Relaxed structures: BaSr2Ti3O9

In BaSr2Ti3O9, every Sr atom was replaced by Ca or Pb. Each began in the structure of BaSr2Ti3O9, and the atoms and the lattice relaxed within its symmetry.

BaSr2Ti3O9 (Cmmm), relaxed in r2SCAN (VASP):
{"group": "Cmmm", "cell": {"a": 5.579, "b": 16.717, "c": 3.94}, "sites": [["Ba", "2b", 0, 0.5, 0], ["O", "2a", 0, 0, 0], ["O", "4f", 0.25, 0.25, 0.5], ["O", "4i", 0, 0.3302, 0], ["O", "8q", 0.2462, 0.0851, 0.5], ["Sr", "4i", 0, 0.1667, 0], ["Ti", "2d", 0, 0, 0.5], ["Ti", "4j", 0, 0.3317, 0.5]]}

BaSr2Ti3O9 (Cmmm), relaxed in revPBE (SIESTA):
{"group": "Cmmm", "cell": {"a": 5.651, "b": 16.928, "c": 3.991}, "sites": [["Ba", "2b", 0, 0.5, 0], ["O", "2a", 0, 0, 0], ["O", "4f", 0.25, 0.25, 0.5], ["O", "4i", 0, 0.3303, 0], ["O", "8q", 0.2463, 0.085, 0.5], ["Sr", "4i", 0, 0.1666, 0], ["Ti", "2d", 0, 0, 0.5], ["Ti", "4j", 0, 0.3317, 0.5]]}

BaCa2Ti3O9 (Cmmm), unstable to distortion according to a learned potential, relaxed in r2SCAN (VASP):
{"group": "Cmmm", "cell": {"a": 5.537, "b": 16.536, "c": 3.903}, "sites": [["Ba", "2b", 0, 0.5, 0], ["Ca", "4i", 0, 0.1681, 0], ["O", "2a", 0, 0, 0], ["O", "4f", 0.25, 0.25, 0.5], ["O", "4i", 0, 0.3273, 0], ["O", "8q", 0.2441, 0.0863, 0.5], ["Ti", "2d", 0, 0, 0.5], ["Ti", "4j", 0, 0.3308, 0.5]]}

BaCa2Ti3O9 (Cmmm), unstable to distortion according to a learned potential, relaxed in PBE (Quantum ESPRESSO):
{"group": "Cmmm", "cell": {"a": 5.575, "b": 16.645, "c": 3.931}, "sites": [["Ba", "2b", 0, 0.5, 0], ["Ca", "4i", 0, 0.1684, 0], ["O", "2a", 0, 0, 0], ["O", "4f", 0.25, 0.25, 0.5], ["O", "4i", 0, 0.3269, 0], ["O", "8q", 0.2442, 0.0863, 0.5], ["Ti", "2d", 0, 0, 0.5], ["Ti", "4j", 0, 0.3308, 0.5]]}

BaCa2Ti3O9 (Cmmm), unstable to distortion according to a learned potential, relaxed in revPBE (SIESTA):
{"group": "Cmmm", "cell": {"a": 5.608, "b": 16.751, "c": 3.955}, "sites": [["Ba", "2b", 0, 0.5, 0], ["Ca", "4i", 0, 0.1673, 0], ["O", "2a", 0, 0, 0], ["O", "4f", 0.25, 0.25, 0.5], ["O", "4i", 0, 0.3275, 0], ["O", "8q", 0.2441, 0.0862, 0.5], ["Ti", "2d", 0, 0, 0.5], ["Ti", "4j", 0, 0.3306, 0.5]]}

BaPb2Ti3O9 (Cmmm), unstable to distortion according to a learned potential, relaxed in r2SCAN (VASP):
{"group": "Cmmm", "cell": {"a": 5.6, "b": 16.788, "c": 3.96}, "sites": [["Ba", "2b", 0, 0.5, 0], ["O", "2a", 0, 0, 0], ["O", "4f", 0.25, 0.25, 0.5], ["O", "4i", 0, 0.3317, 0], ["O", "8q", 0.2487, 0.0841, 0.5], ["Pb", "4i", 0, 0.1666, 0], ["Ti", "2d", 0, 0, 0.5], ["Ti", "4j", 0, 0.332, 0.5]]}

BaPb2Ti3O9 (Cmmm), unstable to distortion according to a learned potential, relaxed in PBE (Quantum ESPRESSO):
{"group": "Cmmm", "cell": {"a": 5.64, "b": 16.904, "c": 3.989}, "sites": [["Ba", "2b", 0, 0.5, 0], ["O", "2a", 0, 0, 0], ["O", "4f", 0.25, 0.25, 0.5], ["O", "4i", 0, 0.3317, 0], ["O", "8q", 0.2488, 0.0841, 0.5], ["Pb", "4i", 0, 0.1667, 0], ["Ti", "2d", 0, 0, 0.5], ["Ti", "4j", 0, 0.332, 0.5]]}

BaPb2Ti3O9 (Cmmm), unstable to distortion according to a learned potential, relaxed in revPBE (SIESTA):
{"group": "Cmmm", "cell": {"a": 5.677, "b": 17.019, "c": 4.016}, "sites": [["Ba", "2b", 0, 0.5, 0], ["O", "2a", 0, 0, 0], ["O", "4f", 0.25, 0.25, 0.5], ["O", "4i", 0, 0.332, 0], ["O", "8q", 0.2491, 0.0839, 0.5], ["Pb", "4i", 0, 0.1663, 0], ["Ti", "2d", 0, 0, 0.5], ["Ti", "4j", 0, 0.332, 0.5]]}

BaCa2Ti3O9 (Cmmm), held on the lattice of BaSr2Ti3O9, relaxed in r2SCAN (VASP):
{"group": "Cmmm", "cell": {"a": 5.579, "b": 16.717, "c": 3.94}, "sites": [["Ba", "2b", 0, 0.5, 0], ["Ca", "4i", 0, 0.1682, 0], ["O", "2a", 0, 0, 0], ["O", "4f", 0.25, 0.25, 0.5], ["O", "4i", 0, 0.3274, 0], ["O", "8q", 0.2445, 0.0861, 0.5], ["Ti", "2d", 0, 0, 0.5], ["Ti", "4j", 0, 0.3308, 0.5]]}

BaCa2Ti3O9 (Cmmm), held on the lattice of BaSr2Ti3O9, relaxed in PBE (Quantum ESPRESSO):
{"group": "Cmmm", "cell": {"a": 5.617, "b": 16.827, "c": 3.967}, "sites": [["Ba", "2b", 0, 0.5, 0], ["Ca", "4i", 0, 0.1685, 0], ["O", "2a", 0, 0, 0], ["O", "4f", 0.25, 0.25, 0.5], ["O", "4i", 0, 0.327, 0], ["O", "8q", 0.2446, 0.0862, 0.5], ["Ti", "2d", 0, 0, 0.5], ["Ti", "4j", 0, 0.3307, 0.5]]}

BaCa2Ti3O9 (Cmmm), held on the lattice of BaSr2Ti3O9, relaxed in revPBE (SIESTA):
{"group": "Cmmm", "cell": {"a": 5.651, "b": 16.928, "c": 3.991}, "sites": [["Ba", "2b", 0, 0.5, 0], ["Ca", "4i", 0, 0.1671, 0], ["O", "2a", 0, 0, 0], ["O", "4f", 0.25, 0.25, 0.5], ["O", "4i", 0, 0.3277, 0], ["O", "8q", 0.2444, 0.0861, 0.5], ["Ti", "2d", 0, 0, 0.5], ["Ti", "4j", 0, 0.3305, 0.5]]}
